Relaxed structures: Al3GaN4

In Al3GaN4, a fraction x of the N atoms was replaced by P. Every composition used one cell of 16 atoms with 8 of these sites, and the atoms and the lattice relaxed.

Al3GaP4 (P63mc), relaxed in PBE (VASP):
{"group": "P6_3mc", "cell": {"a": 7.77, "c": 6.387}, "sites": [["Al", "6c", 0.1667, 0.3333, 0.4999], ["Ga", "2b", "1/3", "2/3", 0.0012], ["P", "2b", "1/3", "2/3", 0.3763], ["P", "6c", 0.1664, 0.3328, 0.8743]]}
